Relaxed structures: Ga2TaSbO8

One point defect at a time was put into Ga2TaSbO8: O vacancy (next to 2 Ga and 1 Ta); O vacancy (next to 1 Ga, 1 Sb and 1 Ta); Ga vacancy. The perfect cell has 24 atoms. Its lattice was held, and the atoms relaxed.

A neutral O vacancy (next to 2 Ga and 1 Ta) in Ga2TaSbO8 (Cmmm), 24-atom cell, relaxed in r2SCAN:
{"group": "Imm2", "cell": {"a": 6.614, "b": 12.238, "c": 6.42}, "sites": [["Ga", "4d", 0, 0.144, 0.0105], ["Ga", "4d", 0, 0.3819, 0.0081], ["O", "2a", 0, 0, 0.1346], ["O", "2b", 0, 0.5, 0.1994], ["O", "2b", 0, 0.5, 0.8067], ["O", "4d", 0, 0.2572, 0.1997], ["O", "4d", 0, 0.2582, 0.82], ["O", "8e", 0.1908, 0.1139, 0.5074], ["O", "8e", 0.2032, 0.3789, 0.4991], ["Sb", "4d", 0, 0.2499, 0.5105], ["Ta", "2a", 0, 0, 0.4287], ["Ta", "2b", 0, 0.5, 0.5022]]}

A neutral O vacancy (next to 2 Ga and 1 Ta) in Ga2TaSbO8 (Cmmm), 24-atom cell, relaxed in PBEsol:
{"group": "Imm2", "cell": {"a": 6.63, "b": 12.256, "c": 6.428}, "sites": [["Ga", "4d", 0, 0.1439, 0.9892], ["Ga", "4d", 0, 0.3823, 0.9919], ["O", "2a", 0, 0, 0.8653], ["O", "2b", 0, 0.5, 0.1935], ["O", "2b", 0, 0.5, 0.8004], ["O", "4d", 0, 0.2576, 0.8013], ["O", "4d", 0, 0.2585, 0.179], ["O", "8e", 0.191, 0.1127, 0.4926], ["O", "8e", 0.2037, 0.3803, 0.5012], ["Sb", "4d", 0, 0.2498, 0.4896], ["Ta", "2a", 0, 0, 0.5715], ["Ta", "2b", 0, 0.5, 0.4977]]}

A neutral O vacancy (next to 1 Ga, 1 Sb and 1 Ta) in Ga2TaSbO8 (Cmmm), 24-atom cell, relaxed in r2SCAN:
23
Lattice="6.42 0 0 0 -6.6145 0 -3.21 3.3072 -6.1188" pbc="T T T"
O -1.233 0.109 -6.066
O 1.233 0.109 -6.066
O -1.919 3.192 -6.053
O 1.919 3.192 -6.053
O 0 -2.011 -4.646
O 3.21 -1.304 -4.642
Ga 0 -0.135 -4.576
O 3.21 1.281 -4.572
Ga 3.21 -3.286 -4.515
Sb 0 -3.729 -3.203
Sb 3.21 -0.054 -3.134
O -1.238 0.066 -3.061
O 1.238 0.066 -3.061
O 1.964 -3.267 -3.005
O 4.456 -3.267 -3.005
O 3.21 -5.258 -1.569
O 0 -2.072 -1.619
Ga 3.21 -3.154 -1.518
O 3.21 -1.211 -1.544
Ga 0 -0.09 -1.485
O 0 -4.695 -1.369
Ta 3.21 -6.378 -0.087
Ta 0 -3.189 -0.097

A neutral O vacancy (next to 1 Ga, 1 Sb and 1 Ta) in Ga2TaSbO8 (Cmmm), 24-atom cell, relaxed in PBEsol:
23
Lattice="6.4283 0 0 0 -6.6303 0 -3.2142 3.3152 -6.1279" pbc="T T T"
O -1.235 0.112 -6.075
O 1.235 0.112 -6.075
O -1.918 3.192 -6.058
O 1.918 3.192 -6.058
O 0 -2.025 -4.657
O 3.214 -1.307 -4.663
Ga 0 -0.142 -4.589
O 3.214 1.281 -4.588
Ga 3.214 -3.294 -4.521
Sb 0 -3.757 -3.203
Sb 3.214 -0.06 -3.144
O -1.231 0.083 -3.066
O 1.231 0.083 -3.066
O 1.971 -3.27 -3.008
O 4.457 -3.27 -3.008
O 3.214 -5.265 -1.572
O 0 -2.079 -1.624
Ga 3.214 -3.16 -1.517
O 3.214 -1.211 -1.539
Ga 0 -0.094 -1.48
O 0 -4.713 -1.348
Ta 3.214 -6.388 -0.095
Ta 0 -3.193 -0.1

A neutral Ga vacancy in Ga2TaSbO8 (Cmmm), 24-atom cell, spin-polarized, relaxed in r2SCAN:
23
Lattice="6.42 0 0 0 -6.6145 0 -3.21 3.3072 -6.1188" pbc="T T T"
Ta 0.198 -3.291 -6.063
O -1.247 0 -6.078
O 1.29 -0.017 -6.064
Ta -3.171 0.33 -6.094
O 3.222 -1.266 -4.667
O -0.086 -2.055 -4.591
Ga 0.002 -0.031 -4.588
O 0.059 1.993 -4.561
O 3.174 1.298 -4.501
O -1.268 0.009 -3.085
O 1.245 -0.022 -3.097
Sb -0.205 -3.4 -3.031
O 4.351 -3.296 -2.983
Sb 3.197 -0.004 -3.034
O 1.797 -3.123 -2.912
O -0.009 -1.992 -1.638
Ga 0.029 0.111 -1.573
O 3.164 -5.332 -1.501
Ga 3.232 -3.353 -1.5
O 3.14 -1.313 -1.513
O 0.005 -4.573 -1.449
O 1.383 -0.365 -0.262
O 5.197 -0.087 -0.188

A neutral Ga vacancy in Ga2TaSbO8 (Cmmm), 24-atom cell, spin-polarized, relaxed in PBEsol:
23
Lattice="6.4283 0 0 0 -6.6303 0 -3.2142 3.3152 -6.1279" pbc="T T T"
O -1.245 0.028 -6.097
O 1.293 0.098 -6.105
Ta 0.153 3.223 -6.079
Ta -3.129 0.546 -6.043
O 3.169 -1.023 -4.77
O -0.046 -2.096 -4.651
Ga 0.012 -0.101 -4.592
O 0.007 1.956 -4.566
O 3.208 1.492 -4.404
O -1.26 0.042 -3.071
O 1.228 0.038 -3.08
Sb 3.197 0.009 -3.074
Sb -0.084 -3.455 -3.013
O 4.425 -3.291 -2.982
O 1.855 -3.264 -2.935
O -0.083 -1.986 -1.711
O 3.136 -1.348 -1.585
Ga 3.198 -3.408 -1.529
Ga 0.02 0.134 -1.545
O 3.159 -5.389 -1.438
O -0.003 -4.564 -1.364
O 1.343 -0.608 -0.27
O 5.182 -0.252 -0.18
